Relaxed structures: GeSSe

In a sheet of GeSSe, one S atom in 12 was replaced by P, Cl or I. All runs used one cell of 36 atoms, in which the atoms and the in-plane lattice relaxed.

P substituting for S in a sheet of GeSSe, 1 in 12, relaxed in PBEsol (GPAW):
36
Lattice="-10.4016 6.0054 0 0 -12.0108 0 0 0 15.8057" pbc="T T F"
Se 0 -7.955 6.374
Se -8.623 -5.031 6.374
Se -1.779 0.975 6.374
Se -6.907 -8.017 6.451
Se -3.426 -8.031 6.481
Se -5.178 -5.023 6.451
Se -1.729 -4.976 6.451
Se -6.976 -2.026 6.481
Se -3.494 -2.012 6.451
Se 0 -1.954 6.481
Se -8.673 1.03 6.451
Se -5.223 0.982 6.451
Ge 0 -11.96 7.993
Ge -1.69 -9.034 7.993
Ge -6.942 -6.001 7.991
Ge -3.458 -6.003 8.022
Ge 0 -6.015 7.991
Ge -8.712 -3.028 7.993
Ge -5.204 -3.012 8.022
Ge -1.741 -2.996 8.022
Ge -6.944 0.002 8.022
Ge -3.459 0.005 7.991
Ge -8.661 3.01 8.022
Ge -5.198 2.993 8.022
P 0 -10.009 9.389
S -8.63 -7.024 9.374
S -5.198 -7.008 9.37
S -1.731 -6.965 9.374
S -6.9 -4.027 9.374
S -3.467 -4.004 9.382
S 0 -4.001 9.37
S -8.671 -0.959 9.374
S -5.203 -1.002 9.37
S -1.771 -1.019 9.374
S -6.934 2.002 9.382
S -3.502 1.978 9.374

Cl substituting for S in a sheet of GeSSe, 1 in 12, relaxed in PBEsol (GPAW):
36
Lattice="-10.4851 6.0536 0 0 -12.1071 0 0 0 15.8057" pbc="T T F"
Se -3.533 -8.049 6.419
Se 0 -2.062 6.419
Se -6.952 -1.996 6.419
Se -1.707 -11.075 6.545
Se 0 -8.118 6.545
Se -1.756 -5.061 6.463
Se -8.778 -5.022 6.545
Se -5.252 -5.029 6.463
Se -3.477 -2.017 6.463
Se -8.729 0.993 6.463
Se -5.233 1.025 6.463
Se -7.008 4.036 6.463
Ge -1.876 -9.006 7.945
Ge -8.609 -2.952 7.945
Ge 0 -0.149 7.945
Ge -6.986 -6.056 8.002
Ge -3.514 -6.035 7.98
Ge 0 -6.049 8.002
Ge -1.754 -3.052 7.98
Ge -5.217 -3.019 7.98
Ge -6.971 0.018 7.98
Ge -3.499 -0.003 8.002
Ge -8.731 3.001 7.98
Ge -5.268 3.034 7.98
S -3.504 -10.054 9.361
S -5.242 -7.063 9.358
S -1.783 -7.072 9.361
S -6.981 -4 9.361
S -3.495 -4.036 9.36
S 0 -4.035 9.358
S -8.702 -1.019 9.361
S -5.243 -1.009 9.358
S -1.721 -1.035 9.361
S -6.99 2.018 9.36
S -8.764 5.019 9.361
Cl 0 -10.089 9.513

I substituting for S in a sheet of GeSSe, 1 in 12, relaxed in PBEsol (GPAW):
36
Lattice="-10.5214 6.0745 0 0 -12.1491 0 0 0 15.8057" pbc="T T F"
Se -3.533 -8.084 6.405
Se -1.758 -5.085 6.429
Se -5.278 -5.047 6.429
Se 0 -2.055 6.405
Se -6.988 -2.01 6.405
Se -3.485 -2.018 6.429
Se -8.763 0.99 6.429
Se -5.243 1.028 6.429
Se -7.036 4.057 6.429
Se -1.694 -11.102 6.595
Se 0 -8.169 6.595
Se -8.828 -5.028 6.595
Ge -3.535 -6.046 7.944
Ge -1.764 -3.076 7.944
Ge -5.222 -3.027 7.944
Ge -6.986 0.028 7.944
Ge -8.757 2.999 7.944
Ge -5.299 3.047 7.944
Ge -1.915 -9.018 7.99
Ge -7.005 -6.08 7.982
Ge 0 -6.063 7.982
Ge -8.606 -2.944 7.99
Ge 0 -0.187 7.99
Ge -3.517 -0.006 7.982
S -5.267 -7.083 9.322
S 0 -4.057 9.322
S -3.507 -4.05 9.319
S -5.254 -1.009 9.322
S -7.014 2.025 9.319
S -3.578 -10.072 9.353
S -1.834 -7.052 9.353
S -6.944 -3.997 9.353
S -1.743 -1.1 9.353
S -8.687 -0.977 9.353
S -8.778 4.975 9.353
I 0 -10.124 9.984
